Relaxed structures: BaLa4FeCu4O13

One point defect at a time was put into BaLa4FeCu4O13: O vacancy (next to 2 Fe); La vacancy. The perfect cell has 46 atoms. Its lattice was held, and the atoms relaxed.

BaLa4FeCu4O13 (P4/m), spin-polarized, relaxed in r2SCAN:
{"group": "P4/m", "cell": {"a": 8.594, "c": 3.912}, "sites": [["Ba", "1a", 0, 0, 0], ["Cu", "4k", 0.0888, 0.6682, 0.5], ["Fe", "1d", 0.5, 0.5, 0.5], ["La", "4j", 0.2115, 0.3742, 0], ["O", "1c", 0.5, 0.5, 0], ["O", "4j", 0.0886, 0.6578, 0], ["O", "4k", 0.1059, 0.2347, 0.5], ["O", "4k", 0.2787, 0.558, 0.5]]}

BaLa4FeCu4O13 (P4/m), spin-polarized, relaxed in PBEsol:
{"group": "P4/m", "cell": {"a": 8.487, "c": 3.891}, "sites": [["Ba", "1a", 0, 0, 0], ["Cu", "4k", 0.0906, 0.669, 0.5], ["Fe", "1d", 0.5, 0.5, 0.5], ["La", "4j", 0.2107, 0.3744, 0], ["O", "1c", 0.5, 0.5, 0], ["O", "4j", 0.0903, 0.6576, 0], ["O", "4k", 0.1085, 0.2332, 0.5], ["O", "4k", 0.2831, 0.5541, 0.5]]}

A neutral O vacancy (next to 2 Fe) in BaLa4FeCu4O13 (P4/m), 46-atom cell, spin-polarized, relaxed in r2SCAN:
{"group": "P4/m", "cell": {"a": 8.594, "c": 7.824}, "sites": [["Ba", "1a", 0, 0, 0], ["Ba", "1b", 0, 0, 0.5], ["Cu", "8l", 0.0931, 0.6679, 0.2491], ["Fe", "2h", 0.5, 0.5, 0.2441], ["La", "4j", 0.2059, 0.3634, 0], ["La", "4k", 0.2079, 0.3775, 0.5], ["O", "1d", 0.5, 0.5, 0.5], ["O", "4j", 0.08, 0.673, 0], ["O", "4k", 0.1049, 0.6461, 0.5], ["O", "8l", 0.1054, 0.236, 0.2613], ["O", "8l", 0.2872, 0.5586, 0.2231]]}

A neutral O vacancy (next to 2 Fe) in BaLa4FeCu4O13 (P4/m), 46-atom cell, spin-polarized, relaxed in PBEsol:
{"group": "P4/m", "cell": {"a": 8.487, "c": 7.782}, "sites": [["Ba", "1a", 0, 0, 0], ["Ba", "1b", 0, 0, 0.5], ["Cu", "8l", 0.0926, 0.6677, 0.2495], ["Fe", "2h", 0.5, 0.5, 0.2415], ["La", "4j", 0.2063, 0.3635, 0], ["La", "4k", 0.2089, 0.3775, 0.5], ["O", "1d", 0.5, 0.5, 0.5], ["O", "4j", 0.0812, 0.6714, 0], ["O", "4k", 0.1051, 0.6457, 0.5], ["O", "8l", 0.1077, 0.2339, 0.2604], ["O", "8l", 0.2892, 0.5568, 0.2233]]}

A neutral La vacancy in BaLa4FeCu4O13 (P4/m), 46-atom cell, spin-polarized, relaxed in r2SCAN:
45
Lattice="0 0 7.8241 8.5938 0 0 0 8.5938 0" pbc="T T T"
Ba 0.116 0.236 0
O 3.051 0.607 0
La 5.276 1.821 0
O 7.633 2.858 0
O 4.402 4.33 0
La 6.835 5.357 0
O 0.748 5.952 0
La 3.179 6.684 0
O 5.716 7.764 0
Cu 2.761 0.855 1.922
Cu 7.815 2.786 1.945
Fe 4.249 4.28 1.92
Cu 0.81 5.777 1.935
Cu 5.799 7.784 1.944
O 6.538 0.88 1.952
O 3.795 2.43 2.009
O 6.163 3.745 1.974
O 2.509 4.983 2.022
O 4.876 6.148 1.977
O 7.707 6.515 1.991
O 2.025 7.748 1.977
O 0.819 1.884 2.116
O 2.931 0.796 3.912
La 5.36 1.83 3.912
O 7.779 2.98 3.912
La 1.792 3.213 3.912
O 4.302 4.281 3.912
La 6.742 5.332 3.912
O 0.776 5.623 3.912
La 3.241 6.772 3.912
O 5.655 7.821 3.912
Ba 8.583 8.554 3.912
O 0.819 1.884 5.708
O 3.795 2.43 5.815
O 2.509 4.983 5.802
O 4.876 6.148 5.847
O 7.707 6.515 5.833
O 2.025 7.748 5.847
Cu 2.761 0.855 5.902
O 6.538 0.88 5.872
Cu 7.815 2.786 5.879
O 6.163 3.745 5.851
Fe 4.249 4.28 5.904
Cu 0.81 5.777 5.889
Cu 5.799 7.784 5.88

A neutral La vacancy in BaLa4FeCu4O13 (P4/m), 46-atom cell, spin-polarized, relaxed in PBEsol:
45
Lattice="0 0 7.7819 8.4867 0 0 0 8.4867 0" pbc="T T T"
Ba 0.119 0.236 0
O 2.997 0.606 0
La 5.215 1.788 0
O 7.531 2.841 0
O 4.342 4.267 0
La 6.763 5.297 0
O 0.729 5.884 0
La 3.141 6.613 0
O 5.633 7.672 0
Cu 2.714 0.859 1.908
O 6.465 0.895 1.941
Cu 7.717 2.754 1.929
Fe 4.204 4.23 1.903
Cu 0.806 5.699 1.92
Cu 5.731 7.683 1.933
O 3.763 2.434 1.997
O 6.057 3.721 1.964
O 2.495 4.868 1.995
O 4.786 6.046 1.96
O 7.59 6.448 1.985
O 2.001 7.621 1.969
O 0.83 1.839 2.111
O 2.9 0.797 3.891
La 5.303 1.809 3.891
O 7.674 2.94 3.891
La 1.769 3.171 3.891
O 4.255 4.238 3.891
La 6.666 5.269 3.891
O 0.789 5.55 3.891
La 3.201 6.692 3.891
O 5.58 7.715 3.891
Ba 8.48 8.443 3.891
O 0.83 1.839 5.671
O 6.465 0.895 5.841
O 3.763 2.434 5.785
O 6.057 3.721 5.818
O 2.495 4.868 5.786
O 4.786 6.046 5.822
O 7.59 6.448 5.797
O 2.001 7.621 5.813
Cu 5.731 7.683 5.849
Cu 2.714 0.859 5.874
Cu 7.717 2.754 5.853
Fe 4.204 4.23 5.878
Cu 0.806 5.699 5.862
